CsRbClBr (Pmmm)

The starting structure is that of CsCl (Pm-3m), with 1/2 of the Cl replaced by Br and 1/2 of the Cs replaced by Rb in one ordered arrangement.

How was it computed?
The geometry is from PBEsol (Quantum ESPRESSO, 45 Ry cutoff) under symmetry constraints. Single-point runs followed with the hybrid HSE06@PBE (GPAW) and r2SCAN (VASP). Values from the machine-learned potential PET-OMat-S follow a separate relaxation.

Computing times, on virtual CPUs of a shared server
Method | k-points | One run
PBEsol (Quantum ESPRESSO) | 7×5×5 | 2.2 min on 1 CPU
r2SCAN (VASP) | 7×5×5 | not given
HSE06@PBE (GPAW) | 4×3×3 | not given
PET-OMat-S | n/a | under 1 s on 1 CPU
One run is the wall time to compute the 4-atom cell from scratch, at fixed geometry with those k-points, plus any analysis of its bands, orbitals and charges, which differs between methods.

A machine-learned potential finds that this structure, once disturbed, distorts and gains at least 53 meV per atom. The formation energy's elemental references include the Br2 molecule.

Where are the atoms?
The crystal is orthorhombic (Pmmm). Its primitive cell in fractional coordinates:
a, b, c = 4.084, 5.684, 5.862 Å; α, β, γ = 90°, 90°, 90°
Cl 0.5 0.5 0
Br 0.5 0 0.5
Rb 0 0.5 0.5
Cs 0 0 0

What does the calculation predict?
Property | Method and value
Band gap (eV) | PBEsol gives 4.38, HSE06@PBE gives 5.67, r2SCAN gives 5.27
Formation energy (eV/atom) | PBEsol gives −1.917, PET-OMat-S gives −1.936
Volume per atom (Å³) | PBEsol gives 34.01, PET-OMat-S gives 37.54
Bulk modulus (GPa) | PET-OMat-S gives 14
Harmonic-mean electron mass (m_e) | PBEsol gives 0.346
Harmonic-mean hole mass (m_e) | PBEsol gives 1.00

In PBEsol the gap is direct; the valence edge is mainly Br p.

What is known of its stability?
At 0 K, PET-OMat-S finds it unstable, with imaginary vibration in a supercell of 64 atoms (down to 32i cm⁻¹).